Relaxed structures: In5P3Sb2

In In5P3Sb2, every Sb atom was replaced by As or Bi. Each began in the structure of In5P3Sb2, and the atoms and the lattice relaxed within its symmetry.

In5P3Sb2 (I-4m2), relaxed in PBE (SIESTA):
{"group": "I-4m2", "cell": {"a": 4.426, "c": 31.294}, "sites": [["In", "2a", 0, 0, 0], ["In", "4e", 0, 0, 0.2038], ["In", "4e", 0, 0, 0.4083], ["P", "2d", 0, 0.5, 0.75], ["P", "4f", 0, 0.5, 0.5457], ["Sb", "4f", 0, 0.5, 0.1478]]}

In5P3As2 (I-4m2), relaxed in PBEsol (our DFT code):
{"group": "I-4m2", "cell": {"a": 4.216, "c": 29.786}, "sites": [["As", "4f", 0, 0.5, 0.6493], ["In", "2b", 0, 0, 0.5], ["In", "4e", 0, 0, 0.0972], ["In", "4e", 0, 0, 0.2987], ["P", "2c", 0, 0.5, 0.25], ["P", "4f", 0, 0.5, 0.0486]]}

In5P3As2 (I-4m2), relaxed in PBE (SIESTA):
{"group": "I-4m2", "cell": {"a": 4.302, "c": 30.39}, "sites": [["As", "4f", 0, 0.5, 0.1492], ["In", "2a", 0, 0, 0], ["In", "4e", 0, 0, 0.2013], ["In", "4e", 0, 0, 0.4028], ["P", "2d", 0, 0.5, 0.75], ["P", "4f", 0, 0.5, 0.5486]]}

In5P3Bi2 (I-4m2), relaxed in PBE (SIESTA):
{"group": "I-4m2", "cell": {"a": 4.471, "c": 31.897}, "sites": [["Bi", "4f", 0, 0.5, 0.6471], ["In", "2b", 0, 0, 0.5], ["In", "4e", 0, 0, 0.0892], ["In", "4e", 0, 0, 0.2951], ["P", "2c", 0, 0.5, 0.25], ["P", "4f", 0, 0.5, 0.0444]]}

In5P3Bi2 (I-4m2), held on the lattice of In5P3Sb2, relaxed in PBEsol (our DFT code):
{"group": "I-4m2", "cell": {"a": 4.339, "c": 30.63}, "sites": [["Bi", "4f", 0, 0.5, 0.147], ["In", "2a", 0, 0, 0], ["In", "4e", 0, 0, 0.2052], ["In", "4e", 0, 0, 0.4111], ["P", "2d", 0, 0.5, 0.75], ["P", "4f", 0, 0.5, 0.5443]]}

In5P3Bi2 (I-4m2), held on the lattice of In5P3Sb2, relaxed in r2SCAN (our DFT code):
{"group": "I-4m2", "cell": {"a": 4.361, "c": 30.801}, "sites": [["Bi", "4f", 0, 0.5, 0.6471], ["In", "2b", 0, 0, 0.5], ["In", "4e", 0, 0, 0.0891], ["In", "4e", 0, 0, 0.2949], ["P", "2c", 0, 0.5, 0.25], ["P", "4f", 0, 0.5, 0.0444]]}

In5P3Bi2 (I-4m2), held on the lattice of In5P3Sb2, relaxed in PBE (SIESTA):
{"group": "I-4m2", "cell": {"a": 4.429, "c": 31.252}, "sites": [["Bi", "4f", 0, 0.5, 0.147], ["In", "2a", 0, 0, 0], ["In", "4e", 0, 0, 0.205], ["In", "4e", 0, 0, 0.4109], ["P", "2d", 0, 0.5, 0.75], ["P", "4f", 0, 0.5, 0.5444]]}
